Relaxed structures: Cu2ZnSnSe4

In Cu2ZnSnSe4, one Cu atom in 10 was replaced by Sc or Zr. All runs used one cell of 40 atoms, in which the atoms and the lattice relaxed.

Cu2ZnSnSe4 (I-42m), relaxed in HSE12:
{"group": "I-42m", "cell": {"a": 5.702, "c": 11.506}, "sites": [["Cu", "4d", 0, 0.5, 0.25], ["Se", "8i", 0.2446, 0.2446, 0.1311], ["Sn", "2b", 0, 0, 0.5], ["Zn", "2a", 0, 0, 0]]}

Sc substituting for Cu in Cu2ZnSnSe4 (I-42m), 1 in 10, relaxed in r2SCAN:
{"group": "I-4", "cell": {"a": 12.852, "c": 11.52}, "sites": [["Cu", "2c", 0, 0.5, 0.25], ["Cu", "8g", 0.0987, 0.1991, 0.7458], ["Cu", "8g", 0.0997, 0.1986, 0.2491], ["Sc", "2d", 0, 0.5, 0.75], ["Se", "8g", 0.043, 0.3394, 0.8757], ["Se", "8g", 0.0478, 0.8598, 0.6351], ["Se", "8g", 0.0531, 0.8456, 0.1356], ["Se", "8g", 0.059, 0.3519, 0.3607], ["Se", "8g", 0.2406, 0.7471, 0.863], ["Sn", "2a", 0, 0, 0], ["Sn", "8g", 0.0976, 0.7068, 0.4935], ["Zn", "2b", 0, 0, 0.5], ["Zn", "8g", 0.1076, 0.7028, 0.0073]]}

Sc substituting for Cu in Cu2ZnSnSe4 (I-42m), 1 in 10, relaxed in PBEsol:
{"group": "I-4", "cell": {"a": 12.772, "c": 11.414}, "sites": [["Cu", "2c", 0, 0.5, 0.25], ["Cu", "8g", 0.0989, 0.1998, 0.7456], ["Cu", "8g", 0.0993, 0.1985, 0.2489], ["Sc", "2d", 0, 0.5, 0.75], ["Se", "8g", 0.0428, 0.3384, 0.8752], ["Se", "8g", 0.0475, 0.8605, 0.637], ["Se", "8g", 0.0538, 0.8448, 0.138], ["Se", "8g", 0.0594, 0.3521, 0.3589], ["Se", "8g", 0.2395, 0.7472, 0.8614], ["Sn", "2a", 0, 0, 0], ["Sn", "8g", 0.0977, 0.707, 0.4934], ["Zn", "2b", 0, 0, 0.5], ["Zn", "8g", 0.1075, 0.7027, 0.0076]]}

Sc substituting for Cu in Cu2ZnSnSe4 (I-42m), 1 in 10, relaxed in r2SCAN+D3(BJ)-ATM:
{"group": "I-4", "cell": {"a": 12.792, "c": 11.474}, "sites": [["Cu", "2c", 0, 0.5, 0.25], ["Cu", "8g", 0.0985, 0.1996, 0.7459], ["Cu", "8g", 0.0995, 0.1984, 0.2489], ["Sc", "2d", 0, 0.5, 0.75], ["Se", "8g", 0.0429, 0.3393, 0.8762], ["Se", "8g", 0.0478, 0.8598, 0.6351], ["Se", "8g", 0.0533, 0.8457, 0.1359], ["Se", "8g", 0.0589, 0.3519, 0.3604], ["Se", "8g", 0.2402, 0.747, 0.8627], ["Sn", "2a", 0, 0, 0], ["Sn", "8g", 0.0978, 0.7068, 0.4933], ["Zn", "2b", 0, 0, 0.5], ["Zn", "8g", 0.1077, 0.7028, 0.0076]]}

Sc substituting for Cu in Cu2ZnSnSe4 (I-42m), 1 in 10, relaxed in HSE12:
{"group": "I-4", "cell": {"a": 12.879, "c": 11.609}, "sites": [["Cu", "2c", 0, 0.5, 0.25], ["Cu", "8g", 0.0984, 0.199, 0.7456], ["Cu", "8g", 0.0993, 0.1985, 0.2491], ["Sc", "2d", 0, 0.5, 0.75], ["Se", "8g", 0.0443, 0.3421, 0.877], ["Se", "8g", 0.0485, 0.8573, 0.6313], ["Se", "8g", 0.0526, 0.8478, 0.132], ["Se", "8g", 0.0566, 0.3511, 0.3643], ["Se", "8g", 0.2426, 0.7477, 0.8657], ["Sn", "2a", 0, 0, 0], ["Sn", "8g", 0.0981, 0.7063, 0.4936], ["Zn", "2b", 0, 0, 0.5], ["Zn", "8g", 0.1078, 0.7026, 0.007]]}

Sc substituting for Cu in Cu2ZnSnSe4 (I-42m), 1 in 10, relaxed in HSE06:
{"group": "I-4", "cell": {"a": 12.901, "c": 11.605}, "sites": [["Cu", "2c", 0, 0.5, 0.25], ["Cu", "8g", 0.0986, 0.1991, 0.7455], ["Cu", "8g", 0.0993, 0.1986, 0.2491], ["Sc", "2d", 0, 0.5, 0.75], ["Se", "8g", 0.0441, 0.3417, 0.8765], ["Se", "8g", 0.0484, 0.8578, 0.6323], ["Se", "8g", 0.0528, 0.8475, 0.1328], ["Se", "8g", 0.057, 0.3512, 0.3635], ["Se", "8g", 0.2425, 0.7478, 0.8651], ["Sn", "2a", 0, 0, 0], ["Sn", "8g", 0.0978, 0.7064, 0.4938], ["Zn", "2b", 0, 0, 0.5], ["Zn", "8g", 0.1079, 0.7026, 0.0069]]}

Zr substituting for Cu in Cu2ZnSnSe4 (I-42m), 1 in 10, spin-polarized, relaxed in r2SCAN:
{"group": "I-4", "cell": {"a": 12.847, "c": 11.584}, "sites": [["Cu", "2c", 0, 0.5, 0.25], ["Cu", "8g", 0.0977, 0.1988, 0.7458], ["Cu", "8g", 0.0989, 0.1974, 0.2486], ["Se", "8g", 0.0399, 0.3399, 0.8753], ["Se", "8g", 0.0476, 0.8603, 0.6345], ["Se", "8g", 0.0541, 0.8459, 0.1348], ["Se", "8g", 0.0588, 0.351, 0.3596], ["Se", "8g", 0.2393, 0.7463, 0.8607], ["Sn", "2a", 0, 0, 0], ["Sn", "8g", 0.0988, 0.7073, 0.4924], ["Zn", "2b", 0, 0, 0.5], ["Zn", "8g", 0.1111, 0.7023, 0.0087], ["Zr", "2d", 0, 0.5, 0.75]]}

Zr substituting for Cu in Cu2ZnSnSe4 (I-42m), 1 in 10, spin-polarized, relaxed in PBEsol:
{"group": "I-4", "cell": {"a": 12.757, "c": 11.484}, "sites": [["Cu", "2c", 0, 0.5, 0.25], ["Cu", "8g", 0.098, 0.1998, 0.7456], ["Cu", "8g", 0.0981, 0.1972, 0.2487], ["Se", "8g", 0.0393, 0.339, 0.8744], ["Se", "8g", 0.0472, 0.861, 0.6363], ["Se", "8g", 0.0551, 0.8449, 0.1371], ["Se", "8g", 0.0591, 0.3512, 0.358], ["Se", "8g", 0.2381, 0.7467, 0.8587], ["Sn", "2a", 0, 0, 0], ["Sn", "8g", 0.0993, 0.7073, 0.4926], ["Zn", "2b", 0, 0, 0.5], ["Zn", "8g", 0.1112, 0.7021, 0.009], ["Zr", "2d", 0, 0.5, 0.75]]}

Zr substituting for Cu in Cu2ZnSnSe4 (I-42m), 1 in 10, spin-polarized, relaxed in r2SCAN+D3(BJ)-ATM:
{"group": "I-4", "cell": {"a": 12.783, "c": 11.539}, "sites": [["Cu", "2c", 0, 0.5, 0.25], ["Cu", "8g", 0.0974, 0.1997, 0.7462], ["Cu", "8g", 0.0986, 0.1971, 0.2484], ["Se", "8g", 0.04, 0.3399, 0.8761], ["Se", "8g", 0.0476, 0.8601, 0.6344], ["Se", "8g", 0.0545, 0.846, 0.1352], ["Se", "8g", 0.0587, 0.3509, 0.3594], ["Se", "8g", 0.2388, 0.7462, 0.8603], ["Sn", "2a", 0, 0, 0], ["Sn", "8g", 0.0992, 0.7074, 0.4919], ["Zn", "2b", 0, 0, 0.5], ["Zn", "8g", 0.111, 0.7022, 0.009], ["Zr", "2d", 0, 0.5, 0.75]]}

Zr substituting for Cu in Cu2ZnSnSe4 (I-42m), 1 in 10, spin-polarized, relaxed in HSE06:
{"group": "I-4", "cell": {"a": 12.885, "c": 11.673}, "sites": [["Cu", "2c", 0, 0.5, 0.25], ["Cu", "8g", 0.0972, 0.1989, 0.7453], ["Cu", "8g", 0.0987, 0.1973, 0.2486], ["Se", "8g", 0.0416, 0.3428, 0.8761], ["Se", "8g", 0.0486, 0.8579, 0.6314], ["Se", "8g", 0.0539, 0.8477, 0.132], ["Se", "8g", 0.0564, 0.3502, 0.3626], ["Se", "8g", 0.2414, 0.7467, 0.863], ["Sn", "2a", 0, 0, 0], ["Sn", "8g", 0.0994, 0.7067, 0.4927], ["Zn", "2b", 0, 0, 0.5], ["Zn", "8g", 0.1108, 0.7017, 0.0082], ["Zr", "2d", 0, 0.5, 0.75]]}
